Relaxed structures: Ca2Pt3CuGa4

One point defect at a time was put into Ca2Pt3CuGa4: Ga vacancy (site 1 of 3); Ca-on-Pt antisite (4-fold site); Ga-on-Pt antisite (4-fold site). The perfect cell has 30 atoms. Its lattice was held, and the atoms relaxed.

Ca2Pt3CuGa4 (P-4m2), relaxed in r2SCAN:
{"group": "P-4m2", "cell": {"a": 4.192, "c": 10.528}, "sites": [["Ca", "2g", 0, 0.5, 0.7522], ["Cu", "1b", 0.5, 0.5, 0], ["Ga", "1c", 0.5, 0.5, 0.5], ["Ga", "1d", 0, 0, 0.5], ["Ga", "2g", 0, 0.5, 0.1273], ["Pt", "1a", 0, 0, 0], ["Pt", "2g", 0, 0.5, 0.3635]]}

Ca2Pt3CuGa4 (P-4m2), relaxed in PBEsol:
{"group": "P-4m2", "cell": {"a": 4.125, "c": 10.68}, "sites": [["Ca", "2g", 0, 0.5, 0.7515], ["Cu", "1b", 0.5, 0.5, 0], ["Ga", "1c", 0.5, 0.5, 0.5], ["Ga", "1d", 0, 0, 0.5], ["Ga", "2g", 0, 0.5, 0.1294], ["Pt", "1a", 0, 0, 0], ["Pt", "2g", 0, 0.5, 0.3618]]}

Ca2Pt3CuGa4 (P-4m2), relaxed in r2SCAN+D3(BJ):
{"group": "P-4m2", "cell": {"a": 4.148, "c": 10.553}, "sites": [["Ca", "2g", 0, 0.5, 0.752], ["Cu", "1b", 0.5, 0.5, 0], ["Ga", "1c", 0.5, 0.5, 0.5], ["Ga", "1d", 0, 0, 0.5], ["Ga", "2g", 0, 0.5, 0.1282], ["Pt", "1a", 0, 0, 0], ["Pt", "2g", 0, 0.5, 0.3625]]}

A neutral Ga vacancy (site 1 of 3) in Ca2Pt3CuGa4 (P-4m2), 30-atom cell, relaxed in r2SCAN:
{"group": "C222", "cell": {"a": 5.928, "b": 17.783, "c": 10.528}, "sites": [["Ca", "4k", 0.25, 0.25, 0.7502], ["Ca", "8l", 0.2487, 0.4177, 0.2528], ["Cu", "2b", 0, 0.5, 0], ["Cu", "4g", 0, 0.1658, 0], ["Ga", "2d", 0, 0, 0.5], ["Ga", "4h", 0, 0.1663, 0.5], ["Ga", "4h", 0, 0.3381, 0.5], ["Ga", "4k", 0.25, 0.25, 0.1287], ["Ga", "8l", 0.2478, 0.4172, 0.8726], ["Pt", "2a", 0, 0, 0], ["Pt", "4g", 0, 0.3327, 0], ["Pt", "4k", 0.25, 0.25, 0.3658], ["Pt", "8l", 0.245, 0.0835, 0.637]]}

A neutral Ga vacancy (site 1 of 3) in Ca2Pt3CuGa4 (P-4m2), 30-atom cell, relaxed in PBEsol:
{"group": "C222", "cell": {"a": 5.833, "b": 17.5, "c": 10.68}, "sites": [["Ca", "4k", 0.25, 0.25, 0.7478], ["Ca", "8l", 0.2499, 0.4176, 0.2524], ["Cu", "2b", 0, 0.5, 0], ["Cu", "4g", 0, 0.1669, 0], ["Ga", "2d", 0, 0, 0.5], ["Ga", "4h", 0, 0.1653, 0.5], ["Ga", "4h", 0, 0.3392, 0.5], ["Ga", "4k", 0.25, 0.25, 0.1325], ["Ga", "8l", 0.2478, 0.4167, 0.871], ["Pt", "2a", 0, 0, 0], ["Pt", "4g", 0, 0.332, 0], ["Pt", "4k", 0.25, 0.25, 0.3658], ["Pt", "8l", 0.2464, 0.0825, 0.6391]]}

A neutral Ga vacancy (site 1 of 3) in Ca2Pt3CuGa4 (P-4m2), 30-atom cell, relaxed in r2SCAN+D3(BJ):
{"group": "C222", "cell": {"a": 5.866, "b": 17.599, "c": 10.553}, "sites": [["Ca", "4k", 0.25, 0.25, 0.7492], ["Ca", "8l", 0.2497, 0.4175, 0.2525], ["Cu", "2b", 0, 0.5, 0], ["Cu", "4g", 0, 0.166, 0], ["Ga", "2d", 0, 0, 0.5], ["Ga", "4h", 0, 0.1655, 0.5], ["Ga", "4h", 0, 0.3384, 0.5], ["Ga", "4k", 0.25, 0.25, 0.1304], ["Ga", "8l", 0.2475, 0.4171, 0.8716], ["Pt", "2a", 0, 0, 0], ["Pt", "4g", 0, 0.3325, 0], ["Pt", "4k", 0.25, 0.25, 0.3657], ["Pt", "8l", 0.2474, 0.0825, 0.6377]]}

A neutral Ca-on-Pt antisite (4-fold site) in Ca2Pt3CuGa4 (P-4m2), 30-atom cell, relaxed in r2SCAN:
{"group": "C222", "cell": {"a": 5.928, "b": 17.783, "c": 10.528}, "sites": [["Ca", "2a", 0, 0, 0], ["Ca", "4k", 0.25, 0.25, 0.7503], ["Ca", "8l", 0.2467, 0.0862, 0.2632], ["Cu", "2b", 0, 0.5, 0], ["Cu", "4g", 0, 0.1672, 0], ["Ga", "2c", 0, 0.5, 0.5], ["Ga", "2d", 0, 0, 0.5], ["Ga", "4h", 0, 0.1707, 0.5], ["Ga", "4h", 0, 0.3308, 0.5], ["Ga", "4k", 0.25, 0.25, 0.1261], ["Ga", "8l", 0.221, 0.4105, 0.8573], ["Pt", "4g", 0, 0.3327, 0], ["Pt", "4k", 0.25, 0.25, 0.361], ["Pt", "8l", 0.2492, 0.0854, 0.6286]]}

A neutral Ca-on-Pt antisite (4-fold site) in Ca2Pt3CuGa4 (P-4m2), 30-atom cell, relaxed in PBEsol:
{"group": "C222", "cell": {"a": 5.833, "b": 17.5, "c": 10.68}, "sites": [["Ca", "2a", 0, 0, 0], ["Ca", "4k", 0.25, 0.25, 0.75], ["Ca", "8l", 0.2454, 0.0857, 0.2627], ["Cu", "2b", 0, 0.5, 0], ["Cu", "4g", 0, 0.1682, 0], ["Ga", "2c", 0, 0.5, 0.5], ["Ga", "2d", 0, 0, 0.5], ["Ga", "4h", 0, 0.1703, 0.5], ["Ga", "4h", 0, 0.3308, 0.5], ["Ga", "4k", 0.25, 0.25, 0.128], ["Ga", "8l", 0.2219, 0.4105, 0.8561], ["Pt", "4g", 0, 0.3337, 0], ["Pt", "4k", 0.25, 0.25, 0.3596], ["Pt", "8l", 0.2497, 0.0854, 0.6306]]}

A neutral Ca-on-Pt antisite (4-fold site) in Ca2Pt3CuGa4 (P-4m2), 30-atom cell, relaxed in r2SCAN+D3(BJ):
{"group": "C222", "cell": {"a": 5.866, "b": 17.599, "c": 10.553}, "sites": [["Ca", "2a", 0, 0, 0], ["Ca", "4k", 0.25, 0.25, 0.7512], ["Ca", "8l", 0.246, 0.0859, 0.2625], ["Cu", "2b", 0, 0.5, 0], ["Cu", "4g", 0, 0.1671, 0], ["Ga", "2c", 0, 0.5, 0.5], ["Ga", "2d", 0, 0, 0.5], ["Ga", "4h", 0, 0.1709, 0.5], ["Ga", "4h", 0, 0.3304, 0.5], ["Ga", "4k", 0.25, 0.25, 0.1259], ["Ga", "8l", 0.2219, 0.4109, 0.8565], ["Pt", "4g", 0, 0.3338, 0], ["Pt", "4k", 0.25, 0.25, 0.3593], ["Pt", "8l", 0.2494, 0.0856, 0.6293]]}

A neutral Ga-on-Pt antisite (4-fold site) in Ca2Pt3CuGa4 (P-4m2), 30-atom cell, relaxed in r2SCAN:
{"group": "C222", "cell": {"a": 5.928, "b": 17.783, "c": 10.528}, "sites": [["Ca", "4k", 0.25, 0.25, 0.759], ["Ca", "8l", 0.2494, 0.0838, 0.2506], ["Cu", "2b", 0, 0.5, 0], ["Cu", "4g", 0, 0.163, 0], ["Ga", "2a", 0, 0, 0], ["Ga", "2c", 0, 0.5, 0.5], ["Ga", "2d", 0, 0, 0.5], ["Ga", "4h", 0, 0.17, 0.5], ["Ga", "4h", 0, 0.3296, 0.5], ["Ga", "4k", 0.25, 0.25, 0.1193], ["Ga", "8l", 0.2458, 0.4183, 0.8663], ["Pt", "4g", 0, 0.3375, 0], ["Pt", "4k", 0.25, 0.25, 0.3566], ["Pt", "8l", 0.2491, 0.4145, 0.6309]]}

A neutral Ga-on-Pt antisite (4-fold site) in Ca2Pt3CuGa4 (P-4m2), 30-atom cell, relaxed in PBEsol:
{"group": "C222", "cell": {"a": 5.833, "b": 17.5, "c": 10.68}, "sites": [["Ca", "4k", 0.25, 0.25, 0.7557], ["Ca", "8l", 0.2494, 0.0835, 0.2499], ["Cu", "2b", 0, 0.5, 0], ["Cu", "4g", 0, 0.166, 0], ["Ga", "2a", 0, 0, 0], ["Ga", "2c", 0, 0.5, 0.5], ["Ga", "2d", 0, 0, 0.5], ["Ga", "4h", 0, 0.1686, 0.5], ["Ga", "4h", 0, 0.3312, 0.5], ["Ga", "4k", 0.25, 0.25, 0.1254], ["Ga", "8l", 0.2464, 0.4167, 0.8665], ["Pt", "4g", 0, 0.3357, 0], ["Pt", "4k", 0.25, 0.25, 0.3583], ["Pt", "8l", 0.2493, 0.4152, 0.6346]]}

A neutral Ga-on-Pt antisite (4-fold site) in Ca2Pt3CuGa4 (P-4m2), 30-atom cell, relaxed in r2SCAN+D3(BJ):
{"group": "C222", "cell": {"a": 5.866, "b": 17.599, "c": 10.553}, "sites": [["Ca", "4k", 0.25, 0.25, 0.7582], ["Ca", "8l", 0.2495, 0.0836, 0.2504], ["Cu", "2b", 0, 0.5, 0], ["Cu", "4g", 0, 0.1637, 0], ["Ga", "2a", 0, 0, 0], ["Ga", "2c", 0, 0.5, 0.5], ["Ga", "2d", 0, 0, 0.5], ["Ga", "4h", 0, 0.1697, 0.5], ["Ga", "4h", 0, 0.33, 0.5], ["Ga", "4k", 0.25, 0.25, 0.1211], ["Ga", "8l", 0.2464, 0.4181, 0.8663], ["Pt", "4g", 0, 0.3371, 0], ["Pt", "4k", 0.25, 0.25, 0.3564], ["Pt", "8l", 0.2492, 0.4146, 0.6325]]}
